Relaxed structures: Cu2ZnGeSe4

The amount of Pb in Cu2ZnGeSe4 was varied, by putting it in place of one Cu atom in cells of 32 and 16 atoms. In each cell the atoms and the lattice relaxed.

Pb substituting for Cu in Cu2ZnGeSe4 (I-42m), 12.5% Pb, relaxed in r2SCAN (VASP):
{"group": "I-4", "cell": {"a": 8.015, "c": 22.897}, "sites": [["Cu", "2a", 0, 0, 0], ["Cu", "2b", 0, 0, 0.5], ["Cu", "2c", 0, 0.5, 0.25], ["Cu", "4e", 0, 0, 0.2544], ["Cu", "4f", 0, 0.5, 0.5054], ["Ge", "8g", 0.2403, 0.7433, 0.3793], ["Pb", "2d", 0, 0.5, 0.75], ["Se", "8g", 0.0004, 0.747, 0.3111], ["Se", "8g", 0.0023, 0.7873, 0.8235], ["Se", "8g", 0.0027, 0.2568, 0.055], ["Se", "8g", 0.0041, 0.2463, 0.5603], ["Zn", "8g", 0.2386, 0.2544, 0.3804]]}

Pb substituting for Cu in Cu2ZnGeSe4 (I-42m), 12.5% Pb, relaxed in PBEsol (VASP):
{"group": "I-4", "cell": {"a": 7.992, "c": 22.629}, "sites": [["Cu", "2a", 0, 0, 0], ["Cu", "2b", 0, 0, 0.5], ["Cu", "2c", 0, 0.5, 0.25], ["Cu", "4e", 0, 0, 0.2551], ["Cu", "4f", 0, 0.5, 0.5056], ["Ge", "8g", 0.2403, 0.7435, 0.3793], ["Pb", "2d", 0, 0.5, 0.75], ["Se", "8g", 0.0005, 0.2535, 0.3102], ["Se", "8g", 0.001, 0.7896, 0.8228], ["Se", "8g", 0.0013, 0.2565, 0.0541], ["Se", "8g", 0.0023, 0.2461, 0.5596], ["Zn", "8g", 0.2385, 0.2547, 0.3801]]}

Pb substituting for Cu in Cu2ZnGeSe4 (I-42m), 12.5% Pb, relaxed in LDA (CP2K):
{"group": "I-4", "cell": {"a": 7.913, "c": 22.485}, "sites": [["Cu", "2a", 0, 0, 0], ["Cu", "2b", 0, 0, 0.5], ["Cu", "2c", 0, 0.5, 0.25], ["Cu", "4e", 0, 0, 0.2552], ["Cu", "4f", 0, 0.5, 0.5052], ["Ge", "8g", 0.2407, 0.7436, 0.3792], ["Pb", "2d", 0, 0.5, 0.75], ["Se", "8g", 0.0003, 0.2537, 0.3105], ["Se", "8g", 0.0012, 0.2562, 0.0546], ["Se", "8g", 0.0013, 0.7885, 0.8223], ["Se", "8g", 0.0027, 0.2463, 0.5598], ["Zn", "8g", 0.2392, 0.254, 0.3798]]}

Pb substituting for Cu in Cu2ZnGeSe4 (I-42m), 25% Pb, relaxed in r2SCAN (VASP):
16
Lattice="-2.8162 2.8541 -5.805 2.8162 -2.8541 -5.805 -5.8331 -5.9083 0" pbc="T T T"
Se -4.223 -4.633 -10.395
Se -1.444 -1.447 -10.056
Cu -0.05 -2.904 -8.69
Cu -2.967 -5.858 -8.649
Pb -5.783 -3.004 -8.621
Se -1.494 -4.374 -7.364
Se 1.393 -1.434 -7.364
Se -4.106 -1.231 -7.094
Se -1.627 1.131 -7.094
Ge -0.077 -5.693 -5.753
Zn -2.788 -2.909 -5.814
Zn 2.688 -2.9 -5.814
Ge -0.023 -0.115 -5.753
Se -4.527 -4.229 -4.59
Se -1.473 -1.507 -4.251
Cu -0.05 -2.904 -2.993

Pb substituting for Cu in Cu2ZnGeSe4 (I-42m), 25% Pb, relaxed in PBEsol (VASP):
16
Lattice="-2.8123 2.8505 -5.7514 2.8123 -2.8505 -5.7514 -5.7856 -5.862 0" pbc="T T T"
Se -4.168 -4.618 -10.279
Se -1.418 -1.437 -9.949
Pb -5.745 -2.971 -8.553
Cu -0.04 -2.891 -8.611
Cu -2.933 -5.822 -8.542
Se -1.477 -4.339 -7.307
Se 1.397 -1.443 -7.307
Se -4.065 -1.216 -7.044
Se -1.641 1.135 -7.044
Zn -2.774 -2.892 -5.761
Zn 2.693 -2.889 -5.761
Ge -0.055 -5.668 -5.703
Ge -0.026 -0.114 -5.703
Se -4.511 -4.175 -4.528
Se -1.475 -1.494 -4.197
Cu -0.04 -2.891 -2.989

Pb substituting for Cu in Cu2ZnGeSe4 (I-42m), 25% Pb, relaxed in LDA (CP2K):
16
Lattice="-2.7783 2.8205 -5.7071 2.7783 -2.8205 -5.7071 -5.7285 -5.8131 0" pbc="T T T"
Se -4.136 -4.574 -10.189
Se -1.399 -1.426 -9.881
Cu -2.907 -5.77 -8.473
Pb -5.686 -2.95 -8.489
Cu -0.043 -2.864 -8.541
Se -1.465 -4.3 -7.245
Se 1.379 -1.427 -7.245
Se -4.032 -1.212 -6.999
Se -1.61 1.126 -6.999
Ge -0.062 -5.615 -5.657
Zn -2.754 -2.868 -5.718
Zn 2.668 -2.859 -5.718
Ge -0.024 -0.112 -5.657
Se -4.457 -4.146 -4.482
Se -1.465 -1.481 -4.174
Cu -0.043 -2.864 -2.966
